Relaxed structures: MoRu

One point defect at a time was put into strained MoRu: Mo vacancy; Ru-on-Mo antisite. The perfect cell has 36 atoms. Its lattice was held, and the atoms relaxed.

MoRu (P-6m2), under +1.6% of biaxial strain in the (0001) plane, relaxed in PBEsol (Quantum ESPRESSO):
{"group": "P-6m2", "cell": {"a": 2.783, "c": 4.358}, "sites": [["Mo", "1b", 0, 0, 0.5], ["Ru", "1e", "2/3", "1/3", 0]]}

A neutral Mo vacancy in MoRu (P-6m2), under +1.6% of biaxial strain in the (0001) plane, 36-atom cell, relaxed in PBEsol (Quantum ESPRESSO):
{"group": "P-6m2", "cell": {"a": 8.35, "c": 8.717}, "sites": [["Mo", "1b", 0, 0, 0.5], ["Mo", "1c", "1/3", "2/3", 0], ["Mo", "1d", "1/3", "2/3", 0.5], ["Mo", "1e", "2/3", "1/3", 0], ["Mo", "1f", "2/3", "1/3", 0.5], ["Mo", "6l", 0.3301, 0.0042, 0], ["Mo", "6m", 0.3324, 0.0013, 0.5], ["Ru", "6n", 0.2208, 0.1104, 0.2489], ["Ru", "6n", 0.2226, 0.4451, 0.2497], ["Ru", "6n", 0.5552, 0.1104, 0.2493]]}

A neutral Ru-on-Mo antisite in MoRu (P-6m2), under +1.6% of biaxial strain in the (0001) plane, 36-atom cell, relaxed in PBEsol (Quantum ESPRESSO):
{"group": "P-6m2", "cell": {"a": 8.35, "c": 8.717}, "sites": [["Mo", "1b", 0, 0, 0.5], ["Mo", "1c", "1/3", "2/3", 0], ["Mo", "1d", "1/3", "2/3", 0.5], ["Mo", "1e", "2/3", "1/3", 0], ["Mo", "1f", "2/3", "1/3", 0.5], ["Mo", "6l", 0.331, 0.001, 0], ["Mo", "6m", 0.0001, 0.3333, 0.5], ["Ru", "1a", 0, 0, 0], ["Ru", "6n", 0.2206, 0.1103, 0.2485], ["Ru", "6n", 0.2227, 0.4455, 0.2494], ["Ru", "6n", 0.5551, 0.1102, 0.2493]]}
